MgVGa2 (P-43m)

The starting structure is that of Li2MgSi (P-43m), with Si replaced by V, and Li replaced by Ga.

VASP relaxed the atoms and the lattice in PBE, with PBE PAW potentials (Mg, V_pv, Ga_d), a 520 eV cutoff, Gaussian smearing of 0.1 eV and 4×4×4 k-points along the computed cell's own vectors. The spins are collinear and spin–orbit coupling is left out, so no moment has an orbital part. An atom's moment is the part within a sphere round it, so the atoms' moments needn't add up to the cell's. In a test, such moments on V to Ni lay typically 0.2 to 0.4 μB from measured ordered moments. In a test, a search of spin orders like the one below ended with antiparallel spins for three in four known antiferromagnets, and with parallel ones for seven in eight ferromagnets.

Computing times, on virtual CPUs of a shared Intel Xeon server
Method | k-points | Work | Runs | Total CPU time
PBE (VASP) | 4×4×4 | 1 cell of 16 atoms, relaxed | 5 | 64 min
A total includes any relaxation, mostly from another method's geometry, and further runs for band edges, spin states, other properties or references, whose cells and meshes can differ.

A machine-learned potential finds that the relaxed structure, once disturbed, distorts and gains about 203 meV per atom or more. The PBE formation energy is against the pure elements, each relaxed by the same method, and has no fitted corrections. In a test on known compounds, such values lay typically 0.05 eV per atom from measured enthalpies, and over 0.18 in one case of ten.

Property | Method and value
Net spin moment of the 16-atom cell | PBE gives 12.08 μB
Formation energy | PBE gives 0.209 eV/atom
Volume | PBE gives 17.75 Å³ per atom

In PBE the state given has parallel spins, and no gap or one of under 0.1 eV. Its spins started with sizes of 2.5 μB on V. The crystal was first relaxed from a start with parallel spins, and two other patterns of signs were then tried at that geometry. The first state is the one given. The nearest other had antiparallel spins that don't cancel, with a net moment of 6.60 μB for this cell, and lay 77 meV per atom of V above it. An order that wasn't tried may lie lower. The relaxation kept the symmetry of the atoms and their starting spins. Any distortions of under 0.02 Å were then averaged out.

As the formation energy is positive, the crystal is unstable against its elements in this method.

The crystal is cubic, P-43m (No. 215), with a = 6.573 Å. These and the sites are of the conventional cell, and the computed one has 16 atoms.

Element | Site | Position | Spin moment in PBE (μB)
Mg | 1a | 0, 0, 0 | −0.01
Mg | 3d | 0, 0, 1/2 | 0.01
V | 4e | 0.2747, 0.2747, 0.2747 | 2.48
Ga | 1b | 1/2, 1/2, 1/2 | 0.02
Ga | 3c | 0, 1/2, 1/2 | 0.00
Ga | 4e | 0.2526, 0.2526, 0.7474 | −0.02